HfZrPdZn (P4mm)

The starting structure is a calculated one from the Alexandria database (agm005194965).

Method
Structure relaxed by r2SCAN in our DFT code. Relaxed separately: PBEsol (our DFT code).

Computing times, on virtual CPUs of a shared AMD EPYC server
Method | k-points | One run
r2SCAN (our DFT code) | 10×10×6 | 53 s on 1 CPU
r2SCAN (VASP) | 10×10×6 | not given
PBEsol (our DFT code) | 10×10×6 | 29 s on 1 CPU
OFR2 (VASP) | 10×10×6 | not given
TPSS (VASP) | 10×10×6 | not given
HSE06 (our DFT code) | 8×8×5 | 79 s on 2 CPUs
HSEsol (our DFT code) | 8×8×5 | 93 s on 2 CPUs
RPA@r2SCAN (VASP) | n/a | not given
PBEsol+DMFT (w2dynamics) | 16×16×8 | not given
One run is the wall time to compute the 4-atom cell from scratch, at fixed geometry with those k-points, plus any analysis of its bands, orbitals and charges, which differs between methods. The RPA's time for a cell covers about twenty starts of its program, on the primitive cell and several k-meshes, which count as one run. DMFT's k-points and times are for primitive cells, which can have fewer atoms, and one run covers its bands and all the iterations of its loop.

The plasma energy is the unscreened one, from the bands' slopes on the Fermi surface, which was sampled on a fine grid of its own, and not on the k-mesh. It is not the plasmon's energy, which is shifted by transitions between bands. Among metals that have been measured, Drude fits to optical data mostly come within 10% of such values for simple and noble metals. They are up to about 40% lower for transition metals and their compounds, and lower still for strongly correlated ones. The mean over directions is a root mean square. Spin-orbit coupling can matter with Hf: in tests on metals with 5d elements, it lowered the plasma energy by 5% typically and 17% at most. The product ρλ of resistivity and mean free path follows from the Fermi surface alone, which was sampled on a fine grid of its own, and not on the k-mesh. It assumes one mean free path λ for all electrons, and gives neither ρ nor λ by itself. The smaller it is, the less resistivity a thin film's or wire's surfaces add. As a guide to real films it is rough: among metals that have been measured, fits to resistivity against thickness match it for some, and are larger for most, at times tenfold. The mean over directions is a harmonic one. Spin-orbit coupling can matter with Hf: in tests on W and Pt, it raised ρλ by 10 to 25%.

Structure
The crystal is tetragonal (P4mm). Its primitive cell in POSCAR format:
HfZrPdZn
1.0
3.3628 0 0
0 3.3628 0
0 0 6.4413
Zn Zr Pd Hf
1 1 1 1
Direct
0.5 0.5 0.2433
0 0 0.4973
0.5 0.5 0.7731
0 0 0.0004

Stability
At 0 K, PBEsol finds an imaginary vibration in a supercell of 128 atoms, which may only come from too few k-points. The RPA's numerical error is about 5 meV per atom in a crystal with a clear gap and 15 in one without, or at times three times that, so it doesn't resolve smaller differences. In RPA@r2SCAN (VASP), at the r2SCAN geometry, this crystal's formation energy from the elements is −0.421 eV/atom.

Properties
Formation energy (eV/atom): r2SCAN gives −0.432, PBEsol gives −0.433
Volume per atom (Å³): r2SCAN gives 18.21, PBEsol gives 17.75
Drude plasma energy (mean over directions), in eV: r2SCAN gives 4.02, PBEsol gives 4.11
Resistivity times mean free path, ρλ (mean over directions), in 10⁻¹⁶ Ω m²: r2SCAN gives 12.0, PBEsol gives 11.3

It has no band gap in r2SCAN. It has none in HSE06 or HSEsol either. Dynamical mean-field theory (PBEsol+DMFT in w2dynamics; U = 5.1 eV and J = 0.7 eV on Pd d) describes the paramagnet at 600 K. Such results depend on U and J. The paramagnet is a Fermi liquid. It has a mass enhancement of 1.0 and no large unscreened d moment.